Relaxed structures: Sc3CAs

The amount of La in Sc3CAs was varied, by putting it in place of one Sc atom (14-fold site) in cells of 30, 20 and 10 atoms. In each cell the atoms and the lattice relaxed.

Sc3CAs (Cmcm), relaxed in HSEsol:
{"group": "Cmcm", "cell": {"a": 3.537, "b": 11.081, "c": 8.596}, "sites": [["As", "4c", 0, 0.25, 0.25], ["C", "4a", 0, 0, 0], ["Sc", "4c", 0, 0.058, 0.75], ["Sc", "8f", 0, 0.3734, 0.5525]]}

La substituting for Sc (14-fold site) in Sc3CAs (Cmcm), 5.56% La, relaxed in r2SCAN:
{"group": "Amm2", "cell": {"a": 8.853, "b": 10.707, "c": 11.26}, "sites": [["As", "2a", 0, 0, 0.0842], ["As", "2b", 0.5, 0, 0.5882], ["As", "4d", 0, 0.1729, 0.5968], ["As", "4e", 0.5, 0.1688, 0.0801], ["C", "4c", 0.265, 0, 0.3257], ["C", "8f", 0.2506, 0.1684, 0.8348], ["La", "2a", 0, 0, 0.3934], ["Sc", "2b", 0.5, 0, 0.2637], ["Sc", "4c", 0.1975, 0, 0.7096], ["Sc", "4c", 0.3023, 0, 0.9596], ["Sc", "4d", 0, 0.1651, 0.8902], ["Sc", "4e", 0.5, 0.1647, 0.7766], ["Sc", "8f", 0.2064, 0.1672, 0.205], ["Sc", "8f", 0.3107, 0.1669, 0.4585]]}

La substituting for Sc (14-fold site) in Sc3CAs (Cmcm), 5.56% La, relaxed in PBEsol:
{"group": "Amm2", "cell": {"a": 8.81, "b": 10.564, "c": 11.065}, "sites": [["As", "2a", 0, 0, 0.0837], ["As", "2b", 0.5, 0, 0.5906], ["As", "4d", 0, 0.1719, 0.5981], ["As", "4e", 0.5, 0.1698, 0.0772], ["C", "4c", 0.2674, 0, 0.326], ["C", "8f", 0.2505, 0.1687, 0.8351], ["La", "2a", 0, 0, 0.3898], ["Sc", "2b", 0.5, 0, 0.2602], ["Sc", "4c", 0.2011, 0, 0.7075], ["Sc", "4c", 0.2986, 0, 0.962], ["Sc", "4d", 0, 0.1678, 0.8902], ["Sc", "4e", 0.5, 0.1658, 0.7786], ["Sc", "8f", 0.2082, 0.1674, 0.203], ["Sc", "8f", 0.3069, 0.1648, 0.4611]]}

La substituting for Sc (14-fold site) in Sc3CAs (Cmcm), 5.56% La, relaxed in r2SCAN+SOC:
{"group": "Amm2", "cell": {"a": 8.851, "b": 10.709, "c": 11.262}, "sites": [["As", "2a", 0, 0, 0.0841], ["As", "2b", 0.5, 0, 0.5881], ["As", "4d", 0, 0.1729, 0.5968], ["As", "4e", 0.5, 0.1688, 0.0801], ["C", "4c", 0.265, 0, 0.3257], ["C", "8f", 0.2506, 0.1684, 0.8347], ["La", "2a", 0, 0, 0.3936], ["Sc", "2b", 0.5, 0, 0.2638], ["Sc", "4c", 0.1976, 0, 0.7095], ["Sc", "4c", 0.3022, 0, 0.9596], ["Sc", "4d", 0, 0.1652, 0.8903], ["Sc", "4e", 0.5, 0.1648, 0.7765], ["Sc", "8f", 0.2063, 0.1672, 0.2051], ["Sc", "8f", 0.3105, 0.1669, 0.4585]]}

La substituting for Sc (14-fold site) in Sc3CAs (Cmcm), 5.56% La, relaxed in HSE06:
{"group": "Amm2", "cell": {"a": 8.845, "b": 10.688, "c": 11.258}, "sites": [["As", "2a", 0, 0, 0.0853], ["As", "2b", 0.5, 0, 0.5869], ["As", "4d", 0, 0.1737, 0.5967], ["As", "4e", 0.5, 0.1685, 0.0799], ["C", "4c", 0.2638, 0, 0.3257], ["C", "8f", 0.2502, 0.1684, 0.8345], ["La", "2a", 0, 0, 0.395], ["Sc", "2b", 0.5, 0, 0.2661], ["Sc", "4c", 0.197, 0, 0.71], ["Sc", "4c", 0.3028, 0, 0.9587], ["Sc", "4d", 0, 0.1643, 0.8893], ["Sc", "4e", 0.5, 0.1643, 0.7771], ["Sc", "8f", 0.2072, 0.1669, 0.2056], ["Sc", "8f", 0.3109, 0.1675, 0.4578]]}

La substituting for Sc (14-fold site) in Sc3CAs (Cmcm), 5.56% La, relaxed in HSEsol:
{"group": "Amm2", "cell": {"a": 8.792, "b": 10.605, "c": 11.124}, "sites": [["As", "2a", 0, 0, 0.0853], ["As", "2b", 0.5, 0, 0.5875], ["As", "4d", 0, 0.1732, 0.5974], ["As", "4e", 0.5, 0.1686, 0.0789], ["C", "4c", 0.2646, 0, 0.3256], ["C", "8f", 0.2502, 0.1687, 0.8347], ["La", "2a", 0, 0, 0.3937], ["Sc", "2b", 0.5, 0, 0.2647], ["Sc", "4c", 0.198, 0, 0.7094], ["Sc", "4c", 0.3015, 0, 0.9598], ["Sc", "4d", 0, 0.1651, 0.8897], ["Sc", "4e", 0.5, 0.1648, 0.7773], ["Sc", "8f", 0.2078, 0.1669, 0.2046], ["Sc", "8f", 0.3101, 0.1668, 0.4588]]}

La substituting for Sc (14-fold site) in Sc3CAs (Cmcm), 8.33% La, relaxed in r2SCAN:
20
Lattice="-1.7865 5.652 0 7.1359 -0.0032 0 -3.568 0.0016 -8.9366" pbc="T T T"
C 0.004 0.024 -8.925
Sc -0.012 4.214 -8.555
Sc -3.563 4.216 -8.54
Sc -0.003 0.666 -6.702
La 3.563 0.655 -6.702
As -1.733 2.976 -6.702
As 1.728 2.974 -6.702
Sc 3.573 4.213 -4.865
Sc -0.012 4.214 -4.85
C 0.004 0.024 -4.48
C 1.782 5.575 -4.307
Sc -1.769 1.417 -3.93
Sc 1.77 1.415 -3.925
Sc -1.785 4.944 -2.279
As -0.001 2.816 -2.234
As 3.567 2.815 -2.234
Sc 1.783 4.942 -2.189
Sc 1.799 1.416 -0.538
Sc 5.338 1.414 -0.543
C -1.786 5.576 -0.162

La substituting for Sc (14-fold site) in Sc3CAs (Cmcm), 8.33% La, relaxed in PBEsol:
20
Lattice="-1.76 5.553 0 7.0358 -0.0013 0 -3.5179 0.0007 -8.893" pbc="T T T"
C 0.001 0.026 -8.879
Sc -3.518 4.119 -8.522
Sc -0.006 4.121 -8.53
Sc 0.001 0.649 -6.67
La 3.524 0.607 -6.67
As -1.714 2.941 -6.67
As 1.706 2.911 -6.67
Sc -0.006 4.121 -4.809
Sc 3.518 4.117 -4.817
C 0.001 0.026 -4.461
C 1.759 5.479 -4.27
Sc -1.748 1.423 -3.947
Sc 1.749 1.421 -3.943
Sc -1.759 4.865 -2.28
As 0 2.755 -2.223
As 3.518 2.755 -2.224
Sc 1.759 4.865 -2.167
Sc 1.77 1.422 -0.5
Sc 5.267 1.42 -0.504
C -1.759 5.479 -0.176

La substituting for Sc (14-fold site) in Sc3CAs (Cmcm), 8.33% La, relaxed in r2SCAN+SOC:
20
Lattice="-1.7871 5.6524 0 7.1388 -0.0031 0 -3.5694 0.0015 -8.9343" pbc="T T T"
C 0.004 0.023 -8.924
Sc -0.012 4.215 -8.552
Sc -3.564 4.216 -8.536
Sc -0.003 0.666 -6.701
La 3.564 0.657 -6.701
As -1.733 2.976 -6.701
As 1.728 2.975 -6.701
Sc 3.574 4.213 -4.865
Sc -0.012 4.215 -4.85
C 0.004 0.023 -4.477
C 1.783 5.574 -4.307
Sc -1.769 1.417 -3.93
Sc 1.77 1.415 -3.925
Sc -1.785 4.944 -2.278
As -0.001 2.816 -2.233
As 3.569 2.815 -2.234
Sc 1.784 4.943 -2.189
Sc 1.8 1.415 -0.537
Sc 5.34 1.414 -0.542
C -1.786 5.576 -0.16

La substituting for Sc (14-fold site) in Sc3CAs (Cmcm), 8.33% La, relaxed in HSE06:
20
Lattice="-1.787 5.6439 0 7.1315 -0.0053 0 -3.5657 0.0026 -8.9307" pbc="T T T"
C 0.005 0.018 -8.919
Sc -0.013 4.212 -8.558
Sc -3.568 4.214 -8.538
Sc -0.008 0.645 -6.698
La 3.564 0.674 -6.698
As -1.729 2.98 -6.698
As 1.723 2.977 -6.698
Sc 3.563 4.208 -4.858
Sc -0.013 4.212 -4.838
C 0.005 0.018 -4.477
C 1.779 5.568 -4.314
Sc -1.763 1.407 -3.926
Sc 1.767 1.405 -3.922
Sc -1.784 4.949 -2.274
As -0.001 2.803 -2.232
As 3.565 2.8 -2.234
Sc 1.781 4.947 -2.192
Sc 1.803 1.404 -0.54
Sc 5.333 1.402 -0.544
C -1.787 5.571 -0.151

La substituting for Sc (14-fold site) in Sc3CAs (Cmcm), 8.33% La, relaxed in HSEsol:
20
Lattice="-1.7697 5.5793 0 7.0651 -0.0043 0 -3.5325 0.0022 -8.8785" pbc="T T T"
C 0.004 0.022 -8.861
Sc -3.534 4.154 -8.5
Sc -0.013 4.154 -8.514
La 3.531 0.644 -6.659
Sc -0.002 0.652 -6.659
As 1.71 2.939 -6.659
As -1.718 2.95 -6.659
Sc -0.013 4.154 -4.804
Sc 3.531 4.15 -4.817
C 0.004 0.022 -4.456
C 1.763 5.503 -4.28
Sc -1.751 1.405 -3.912
Sc 1.755 1.403 -3.909
Sc -1.767 4.89 -2.266
As 0 2.767 -2.22
As 3.532 2.765 -2.22
Sc 1.765 4.887 -2.173
Sc 1.781 1.403 -0.527
Sc 5.288 1.401 -0.531
C -1.77 5.505 -0.159

La substituting for Sc (14-fold site) in Sc3CAs (Cmcm), 16.7% La, relaxed in r2SCAN:
10
Lattice="-3.5625 0 0 1.7813 5.7136 0 0 0 -9.2434" pbc="T T T"
Sc 0 4.254 -8.9
La 0 0.727 -6.933
As -1.781 3.208 -6.933
Sc 0 4.254 -4.965
C -1.781 5.654 -4.459
Sc -1.781 1.374 -3.96
As 0 2.833 -2.311
Sc -1.781 4.951 -2.311
Sc -1.781 1.374 -0.662
C -1.781 5.654 -0.162

La substituting for Sc (14-fold site) in Sc3CAs (Cmcm), 16.7% La, relaxed in PBEsol:
10
Lattice="-3.5136 0 0 1.7568 5.6291 0 0 0 -9.1592" pbc="T T T"
Sc 0 4.173 -8.829
La 0 0.689 -6.869
As -1.757 3.144 -6.869
Sc 0 4.173 -4.91
C -1.757 5.575 -4.412
Sc -1.757 1.39 -3.969
As 0 2.784 -2.29
Sc -1.757 4.881 -2.29
Sc -1.757 1.39 -0.61
C -1.757 5.575 -0.167

La substituting for Sc (14-fold site) in Sc3CAs (Cmcm), 16.7% La, relaxed in r2SCAN+SOC:
10
Lattice="-3.5635 0 0 1.7818 5.7147 0 0 0 -9.2381" pbc="T T T"
Sc 0 4.256 -8.893
La 0 0.727 -6.929
As -1.782 3.206 -6.929
Sc 0 4.256 -4.964
C -1.782 5.655 -4.457
Sc -1.782 1.374 -3.958
As 0 2.833 -2.31
Sc -1.782 4.952 -2.31
Sc -1.782 1.374 -0.661
C -1.782 5.655 -0.162

La substituting for Sc (14-fold site) in Sc3CAs (Cmcm), 16.7% La, relaxed in HSE06:
10
Lattice="-3.555 0 0 1.7775 5.697 0 0 0 -9.2411" pbc="T T T"
Sc 0 4.244 -8.908
La 0 0.722 -6.931
As -1.777 3.198 -6.931
Sc 0 4.244 -4.953
C -1.777 5.638 -4.461
Sc -1.777 1.368 -3.965
As 0 2.812 -2.31
Sc -1.777 4.95 -2.31
Sc -1.777 1.368 -0.655
C -1.777 5.638 -0.159

La substituting for Sc (14-fold site) in Sc3CAs (Cmcm), 16.7% La, relaxed in HSEsol:
10
Lattice="-3.5247 0 0 1.7624 5.6391 0 0 0 -9.1727" pbc="T T T"
Sc 0 4.193 -8.844
La 0 0.707 -6.88
As -1.762 3.162 -6.88
Sc 0 4.193 -4.915
C -1.762 5.583 -4.425
Sc -1.762 1.369 -3.948
As 0 2.782 -2.293
Sc -1.762 4.894 -2.293
Sc -1.762 1.369 -0.639
C -1.762 5.583 -0.162
